Mg2Mn2Nb2O9 (P-3c1)

The starting structure is that of Mn2Zn2Nb2O9 (P3c1), with Zn replaced by Mg.

VASP relaxed the atoms and the lattice in PBE+U, with PBE PAW potentials (O, Mg, Mn_pv, Nb_pv), a 520 eV cutoff, Gaussian smearing of 0.05 eV, U = 3.9 eV on Mn d and 5×5×2 k-points along the computed cell's own vectors. r2SCAN was run once at that geometry, with no U, from the same starting spins. The spins are collinear and spin–orbit coupling is left out, so no moment has an orbital part. An atom's moment is the part within a sphere round it, so the atoms' moments needn't add up to the cell's. In a test, such moments on V to Ni lay typically 0.2 to 0.4 μB from measured ordered moments. In a test, a search of spin orders like the one below ended with antiparallel spins for three in four known antiferromagnets, and with parallel ones for seven in eight ferromagnets.

Computing times, on virtual CPUs of a shared server
Method | k-points | Work | Runs | Total CPU time
PBE+U (VASP) | 5×5×2 | 1 cell of 30 atoms, relaxed | 6 | 2.6 h
r2SCAN (VASP) | 5×5×2 | 1 cell of 30 atoms, fixed geometry | 1 | 41 min
A total includes any relaxation, mostly from another method's geometry, and further runs for band edges, spin states, other properties or references, whose cells and meshes can differ.

The PBE+U formation energy is against the pure elements, each relaxed by the same method but with no U on Mn. It includes the fitted corrections of Wang et al. (2021) that the Materials Project uses: −0.687 eV for each O and −1.668 eV for each Mn. In a test on known compounds, such values lay typically 0.05 eV per atom from measured enthalpies, and over 0.18 in one case of ten. It doesn't show whether the crystal is stable against other compounds.

The crystal is trigonal (P-3c1). Its 30-atom cell in JSON:
{"lattice_angstrom": [[5.2883, 0.0, 0.0], [-2.6441, 4.5798, 0.0], [0.0, 0.0, 14.4669]], "species": ["O", "O", "O", "O", "O", "O", "O", "O", "O", "O", "O", "O", "O", "O", "O", "O", "O", "O", "Mg", "Mg", "Mg", "Mg", "Mn", "Mn", "Mn", "Mn", "Nb", "Nb", "Nb", "Nb"], "fractional": [[0.6897, 0.6543, 0.5909], [0.0, 0.7095, 0.753], [0.6543, 0.9646, 0.4152], [0.3103, 0.3457, 0.4152], [0.9646, 0.3103, 0.5909], [0.7095, 0.7095, 0.253], [0.0354, 0.3457, 0.9152], [0.3457, 0.0354, 0.5909], [0.3457, 0.3103, 0.0909], [0.0354, 0.6897, 0.4152], [0.6543, 0.6897, 0.9152], [0.6897, 0.0354, 0.0909], [0.7095, 0.0, 0.753], [0.2905, 0.2905, 0.753], [0.2905, 0.0, 0.253], [0.9646, 0.6543, 0.0909], [0.0, 0.2905, 0.253], [0.3103, 0.9646, 0.9152], [0.6667, 0.3333, 0.6955], [0.3333, 0.6667, 0.3105], [0.3333, 0.6667, 0.8105], [0.6667, 0.3333, 0.1955], [0.3333, 0.6667, 0.0228], [0.3333, 0.6667, 0.5228], [0.6667, 0.3333, 0.9833], [0.6667, 0.3333, 0.4833], [0.0, 0.0, 0.648], [0.0, 0.0, 0.148], [0.0, 0.0, 0.8581], [0.0, 0.0, 0.3581]]}

Spin moments in μB, in the same order of atoms:
PBE+U: 0.00 0.00 0.00 0.00 0.00 0.00 0.00 0.00 0.00 0.00 0.00 0.00 0.00 0.00 0.00 0.00 0.00 0.00 0.00 0.00 0.00 0.00 4.59 4.59 −4.59 −4.59 0.01 0.01 −0.01 −0.01
r2SCAN: 0.00 0.00 0.00 0.00 0.00 0.00 0.00 0.00 0.00 0.00 0.00 0.00 0.00 0.00 0.00 0.00 0.00 0.00 0.00 0.00 0.00 0.00 4.49 4.49 −4.49 −4.49 0.01 0.01 −0.01 −0.01

Property | Method and value
Net spin moment of the 30-atom cell | PBE+U gives 0.00 μB, r2SCAN gives 0.00 μB
Formation energy | PBE+U gives −2.831 eV/atom
Volume | PBE+U gives 11.68 Å³ per atom

In PBE+U the state given has antiparallel spins that cancel, and a gap at the computed k-points. Its spins started with sizes of 5 μB on Mn. The crystal was first relaxed from a start with parallel spins, and two other patterns of signs were then tried at that geometry. The lower lay 33 meV per atom of Mn below the first state, so it was relaxed in its turn and is the one given. The first had parallel spins, with a net moment of 20.00 μB for this cell. An order that wasn't tried may lie lower. The relaxation kept the symmetry of the atoms and their starting spins. Any distortions of under 0.02 Å were then averaged out. The crystal started in the space group P3c1 and ended in P-3c1. That change may belong to this one state at 0 K, and need not be seen in a sample.